Relaxed structures: Sr2Cu3O5

In Sr2Cu3O5, one Sr atom in 8 was replaced by Ca, Rb or Lu. All runs used one cell of 40 atoms, in which the atoms and the lattice relaxed.

Ca substituting for Sr in Sr2Cu3O5 (Cmmm), 1 in 8, relaxed in r2SCAN:
{"group": "C2", "cell": {"a": 7.907, "b": 19.346, "c": 7.799, "beta": 119.55}, "sites": [["Ca", "2b", 0, 0.0993, 0.5], ["Cu", "4c", 0.2411, 0.1988, 0.3714], ["Cu", "4c", 0.2412, 0.1989, 0.8698], ["Cu", "4c", 0.2446, 0.3005, 0.6222], ["Cu", "4c", 0.2453, 0.0004, 0.8721], ["Cu", "4c", 0.2454, 0.0003, 0.3733], ["Cu", "4c", 0.2484, 0.3007, 0.1243], ["O", "4c", 0.2376, 0.2023, 0.6188], ["O", "4c", 0.2408, 0.0015, 0.6204], ["O", "4c", 0.2419, 0.1017, 0.8651], ["O", "4c", 0.2419, 0.1016, 0.3768], ["O", "4c", 0.2469, 0.2964, 0.3734], ["O", "4c", 0.2471, 0.2966, 0.8736], ["O", "4c", 0.2485, 0.5008, 0.8742], ["O", "4c", 0.2496, 0.2027, 0.1248], ["O", "4c", 0.2499, 0.3984, 0.1249], ["O", "4c", 0.25, 0.3984, 0.625], ["Sr", "2a", 0, 0.1006, 0], ["Sr", "2a", 0, 0.898, 0], ["Sr", "2b", 0, 0.8982, 0.5], ["Sr", "4c", 0.0005, 0.3999, 0.25], ["Sr", "4c", 0.0031, 0.6021, 0.2515]]}

Ca substituting for Sr in Sr2Cu3O5 (Cmmm), 1 in 8, relaxed in PBEsol:
{"group": "C2", "cell": {"a": 7.862, "b": 19.258, "c": 7.764, "beta": 119.59}, "sites": [["Ca", "2b", 0, 0.0989, 0.5], ["Cu", "4c", 0.2404, 0.1985, 0.3709], ["Cu", "4c", 0.2405, 0.1987, 0.8696], ["Cu", "4c", 0.2445, 0.3007, 0.6221], ["Cu", "4c", 0.2452, 0.0003, 0.8722], ["Cu", "4c", 0.2453, 0.0003, 0.3731], ["Cu", "4c", 0.2482, 0.3009, 0.1242], ["O", "4c", 0.2381, 0.2023, 0.619], ["O", "4c", 0.241, 0.0015, 0.6205], ["O", "4c", 0.2419, 0.1014, 0.8645], ["O", "4c", 0.2419, 0.1013, 0.3774], ["O", "4c", 0.2468, 0.2965, 0.3734], ["O", "4c", 0.247, 0.2966, 0.8735], ["O", "4c", 0.2484, 0.5009, 0.8742], ["O", "4c", 0.2495, 0.2026, 0.1248], ["O", "4c", 0.2499, 0.3988, 0.1249], ["O", "4c", 0.25, 0.8987, 0.3749], ["Sr", "2a", 0, 0.1004, 0], ["Sr", "2a", 0, 0.8981, 0], ["Sr", "2b", 0, 0.8983, 0.5], ["Sr", "4c", 0.0005, 0.4001, 0.2501], ["Sr", "4c", 0.0033, 0.6021, 0.2516]]}

Rb substituting for Sr in Sr2Cu3O5 (Cmmm), 1 in 8, relaxed in r2SCAN:
{"group": "C2", "cell": {"a": 8.108, "b": 19.279, "c": 7.798, "beta": 118.74}, "sites": [["Cu", "4c", 0.2383, 0.8023, 0.3692], ["Cu", "4c", 0.2392, 0.6983, 0.6191], ["Cu", "4c", 0.2394, 0.698, 0.1202], ["Cu", "4c", 0.2441, 0.5004, 0.1226], ["Cu", "4c", 0.2442, 0.5006, 0.6215], ["Cu", "4c", 0.2471, 0.8014, 0.8736], ["O", "4c", 0.2223, 0.7061, 0.3611], ["O", "4c", 0.2297, 0.4965, 0.3647], ["O", "4c", 0.2335, 0.6005, 0.1037], ["O", "4c", 0.2336, 0.6008, 0.6298], ["O", "4c", 0.2448, 0.7966, 0.6223], ["O", "4c", 0.2455, 0.9981, 0.1227], ["O", "4c", 0.2456, 0.7961, 0.123], ["O", "4c", 0.2466, 0.2044, 0.1232], ["O", "4c", 0.2484, 0.8991, 0.8741], ["O", "4c", 0.2496, 0.8995, 0.375], ["Rb", "2b", 0, 0.1042, 0.5], ["Sr", "2a", 0, 0.1019, 0], ["Sr", "2a", 0, 0.9004, 0], ["Sr", "2b", 0, 0.902, 0.5], ["Sr", "4c", 0.0019, 0.3971, 0.7506], ["Sr", "4c", 0.0052, 0.5999, 0.2526]]}

Rb substituting for Sr in Sr2Cu3O5 (Cmmm), 1 in 8, relaxed in PBEsol:
{"group": "C2", "cell": {"a": 8.061, "b": 19.196, "c": 7.766, "beta": 118.8}, "sites": [["Cu", "4c", 0.2373, 0.8027, 0.3686], ["Cu", "4c", 0.2383, 0.6981, 0.6182], ["Cu", "4c", 0.2384, 0.6977, 0.1202], ["Cu", "4c", 0.244, 0.5004, 0.1229], ["Cu", "4c", 0.2441, 0.5007, 0.6211], ["Cu", "4c", 0.2461, 0.8016, 0.8732], ["O", "4c", 0.2224, 0.706, 0.3611], ["O", "4c", 0.23, 0.4964, 0.3649], ["O", "4c", 0.2338, 0.6003, 0.1016], ["O", "4c", 0.2338, 0.6006, 0.6322], ["O", "4c", 0.2444, 0.7966, 0.6222], ["O", "4c", 0.2449, 0.7961, 0.1226], ["O", "4c", 0.246, 0.9978, 0.123], ["O", "4c", 0.2471, 0.2044, 0.1234], ["O", "4c", 0.2483, 0.8994, 0.8737], ["O", "4c", 0.2498, 0.8998, 0.3754], ["Rb", "2b", 0, 0.1042, 0.5], ["Sr", "2a", 0, 0.1018, 0], ["Sr", "2a", 0, 0.9007, 0], ["Sr", "2b", 0, 0.9021, 0.5], ["Sr", "4c", 0.0021, 0.3971, 0.7507], ["Sr", "4c", 0.0054, 0.5997, 0.2528]]}

Lu substituting for Sr in Sr2Cu3O5 (Cmmm), 1 in 8, relaxed in r2SCAN:
{"group": "C2", "cell": {"a": 7.85, "b": 19.4, "c": 7.813, "beta": 119.85}, "sites": [["Cu", "4c", 0.2327, 0.1994, 0.3674], ["Cu", "4c", 0.2329, 0.1997, 0.8653], ["Cu", "4c", 0.2375, 0.2997, 0.6184], ["Cu", "4c", 0.2398, 0.9999, 0.87], ["Cu", "4c", 0.2402, 0.9998, 0.37], ["Cu", "4c", 0.2466, 0.3, 0.1235], ["Lu", "2b", 0, 0.0973, 0.5], ["O", "4c", 0.2222, 0.0052, 0.6111], ["O", "4c", 0.2223, 0.1999, 0.6111], ["O", "4c", 0.2274, 0.1025, 0.8481], ["O", "4c", 0.2275, 0.1023, 0.3794], ["O", "4c", 0.2438, 0.5024, 0.8719], ["O", "4c", 0.2442, 0.2965, 0.3718], ["O", "4c", 0.2451, 0.2971, 0.8727], ["O", "4c", 0.2494, 0.7013, 0.8747], ["O", "4c", 0.2495, 0.3978, 0.6241], ["O", "4c", 0.2496, 0.3979, 0.1254], ["Sr", "2a", 0, 0.1004, 0], ["Sr", "2a", 0, 0.8964, 0], ["Sr", "2b", 0, 0.8959, 0.5], ["Sr", "4c", 0.0004, 0.4002, 0.2496], ["Sr", "4c", 0.0017, 0.6034, 0.2508]]}

Lu substituting for Sr in Sr2Cu3O5 (Cmmm), 1 in 8, relaxed in PBEsol:
{"group": "C2", "cell": {"a": 7.807, "b": 19.301, "c": 7.78, "beta": 119.88}, "sites": [["Cu", "4c", 0.2312, 0.1992, 0.3664], ["Cu", "4c", 0.2314, 0.1996, 0.8649], ["Cu", "4c", 0.2364, 0.2999, 0.6179], ["Cu", "4c", 0.2394, 0.9999, 0.87], ["Cu", "4c", 0.2398, 0.9997, 0.3697], ["Cu", "4c", 0.2457, 0.3002, 0.1231], ["Lu", "2b", 0, 0.0971, 0.5], ["O", "4c", 0.2227, 0.1998, 0.6113], ["O", "4c", 0.223, 0.0051, 0.6116], ["O", "4c", 0.2277, 0.1022, 0.8475], ["O", "4c", 0.2278, 0.1019, 0.3803], ["O", "4c", 0.2437, 0.5026, 0.8719], ["O", "4c", 0.2438, 0.2966, 0.3716], ["O", "4c", 0.2447, 0.2973, 0.8726], ["O", "4c", 0.2495, 0.3981, 0.6242], ["O", "4c", 0.2495, 0.3982, 0.1252], ["O", "4c", 0.2497, 0.7012, 0.8748], ["Sr", "2a", 0, 0.1002, 0], ["Sr", "2a", 0, 0.8963, 0], ["Sr", "2b", 0, 0.8959, 0.5], ["Sr", "4c", 0.0004, 0.4004, 0.2497], ["Sr", "4c", 0.0021, 0.6034, 0.251]]}
